Relaxed structures: Li2TaNbO6

A uniaxial stress strained Li2TaNbO6 along [11-20]. Positive strain is tensile. The atoms and the rest of the lattice relaxed, so that the only stress is the imposed one.

Li2TaNbO6 (R3), -2.4% uniaxial strain along [11-20], relaxed in PBEsol (VASP):
10
Lattice="2.5069 -1.4914 4.6266 -0.0005 2.9794 4.6258 -2.5079 -1.4915 4.6272" pbc="T T T"
Li 0.01 -0.009 3.01
Nb -2.493 -1.466 4.665
O 1.627 -0.207 6.043
O -0.649 1.535 6.039
O -0.975 -1.349 6.058
Ta -0.014 0.022 6.986
O 0.641 -1.452 8.35
O -1.537 0.147 8.371
O 0.887 1.279 8.355
Li -0.012 -0.007 9.992

Li2TaNbO6 (R3), -1.2% uniaxial strain along [11-20], relaxed in PBEsol (VASP):
10
Lattice="2.538 -1.4865 4.6121 -0.0002 2.9728 4.6121 -2.5385 -1.4866 4.6123" pbc="T T T"
Li 0.004 -0.004 3.008
Nb -2.531 -1.474 4.649
O -0.992 -1.335 6.031
O 1.639 -0.208 6.024
O -0.646 1.534 6.021
Ta -0.007 0.012 6.963
O 0.639 -1.444 8.325
O -1.549 0.158 8.337
O 0.907 1.275 8.329
Li -0.006 -0.001 9.971

Li2TaNbO6 (R3), +1.2% uniaxial strain along [11-20], relaxed in PBEsol (VASP):
10
Lattice="2.6002 -1.4807 4.5845 0.0004 2.9604 4.5839 -2.5996 -1.4808 4.5841" pbc="T T T"
Li -0.004 0.002 3.005
Nb -0.007 2.948 4.617
O -1.021 -1.312 5.978
O 1.661 -0.214 5.987
O -0.636 1.535 5.989
Ta 0.007 -0.012 6.918
O 0.631 -1.431 8.282
O -1.578 0.178 8.267
O 0.948 1.264 8.276
Li 0.005 -0.001 9.927

Li2TaNbO6 (R3), +2.4% uniaxial strain along [11-20], relaxed in PBEsol (VASP):
10
Lattice="2.6315 -1.4796 4.5722 0.001 2.9542 4.57 -2.63 -1.4799 4.5713" pbc="T T T"
Li -0.006 0.003 3.001
Nb -0.014 2.931 4.6
O -1.033 -1.302 5.952
O 1.672 -0.22 5.97
O -0.629 1.535 5.976
Ta 0.013 -0.026 6.896
O -1.595 0.186 8.234
O 0.625 -1.426 8.265
O 0.969 1.256 8.252
Li 0.009 -0.006 9.906

Li2TaNbO6 (R3), +2.4% uniaxial strain along [11-20], other dimensions held, relaxed in PBEsol (VASP):
10
Lattice="2.6307 -1.4832 4.5979 0 2.9665 4.5979 -2.6307 -1.4832 4.5979" pbc="T T T"
Li -0.004 0.004 3.012
Nb -0.013 2.945 4.628
O -1.037 -1.297 5.991
O 1.665 -0.226 6.006
O -0.622 1.54 6.012
Ta 0.011 -0.02 6.937
O 0.615 -1.431 8.312
O -1.593 0.198 8.286
O 0.973 1.255 8.302
Li 0.006 -0.002 9.962
